ZnHgPb2O6 (R3)

ZnHgPb2O6 was modelled from ZnPbO3 (R3c) by replacing 50% of the Zn by Hg in an ordered pattern.

We optimised the atoms and lattice with plane-wave r2SCAN in our DFT code, keeping the symmetry. For comparison we relaxed it with the hybrid HSE06 (our DFT code), PBEsol (our DFT code) and the machine-learned potential MACE-MPA-0.

Computing times, on virtual CPUs of a shared AMD EPYC server
Method | k-points | One run
r2SCAN (our DFT code) | 6×6×6 | 67 s on 1 CPU
r2SCAN (VASP) | 6×6×6 | not given
PBEsol (our DFT code) | 6×6×6 | 37 s on 1 CPU
TM (VASP) | 6×6×6 | not given
r2SCAN (our DFT code, second run) | 6×6×6 | 40 s on 1 CPU
HSE06 (our DFT code) | 3×3×3 | 48 s on 1 CPU
r2SCAN50 (our DFT code) | 3×3×3 | 88 s on 1 CPU
HSE06 (VASP) | 3×3×3 | not given
MACE-MPA-0 | n/a | under 1 s on 1 CPU
One run is the wall time to compute the 10-atom cell from scratch, at fixed geometry with those k-points, plus any analysis of its bands, orbitals and charges, which differs between methods. Semilocal runs correct the energies, forces and stresses of HSE06 (our DFT code), r2SCAN50 (our DFT code) and HSE06 (VASP) for a coarse k-mesh, and a single run's time leaves them out.

Spin-orbit coupling is left out of the properties listed below, though the crystal holds Hg and Pb. The HSE06 k-mesh is coarse, which can put its gap about 0.1 eV off.

Property | r2SCAN | HSE06 | PBEsol | MACE-MPA-0
Band gap (eV) | 0.00 | 0.51 | 0.00 | n/a
Formation energy (eV/atom) | −0.952 | −0.758 | −0.868 | −0.969
Volume per atom (Å³) | 13.28 | 13.11 | 13.26 | 13.82
Bulk modulus (GPa) | n/a | n/a | 131 | 120
Harmonic-mean electron mass (m_e) | n/a | 0.113 | n/a | n/a
Shear modulus (GPa) | n/a | n/a | 47 | 45
Debye temperature from elasticity (K) | n/a | n/a | 310 | 304

It has no band gap in r2SCAN. r2SCAN50 typically makes a semiconductor's gap 2.2 eV too wide. The hybrid r2SCAN50 in our DFT code disagrees on the band gap, giving 3.82 eV. Local-orbital LDA in the program SIESTA disagrees on the formation energy, giving −1.272 eV/atom.

At 0 K, r2SCAN finds no imaginary vibration at the zone centre. Its r2SCAN energy of mixing from ZnPbO3 and HgPbO3 in the R3c structure is +14 meV/atom.

Trigonal, R3 (No. 146, hexagonal axes), with a = 5.607 Å, c = 14.629 Å
O 9b (0.0347, 0.4010, 0.2717), 9b (0.3196, 0.3160, 0.0985)
Hg 3a (0, 0, 0.2456)
Zn 3a (0, 0, 0.7134)
Pb 3a (0, 0, 0.0092), 3a (0, 0, 0.4971)

Zn has 6 O at 2.04 to 2.24 Å; Hg has 3 O at 2.19 Å; Pb has 6 O at 2.15 to 2.24 Å.